Relaxed structures: TaNbRe2

In TaNbRe2, every Nb atom was replaced by Ti, V or Mo. Each began in the structure of TaNbRe2, and the atoms and the lattice relaxed within its symmetry.

TaVRe2 (P2/m), held on the lattice of TaNbRe2, relaxed in PBE (GPAW):
{"group": "P2/m", "cell": {"a": 2.783, "b": 4.486, "c": 5.302, "beta": 99.5}, "sites": [["Re", "2m", 0.2481, 0, 0.2587], ["Ta", "1e", 0.5, 0.5, 0], ["V", "1f", 0, 0.5, 0.5]]}
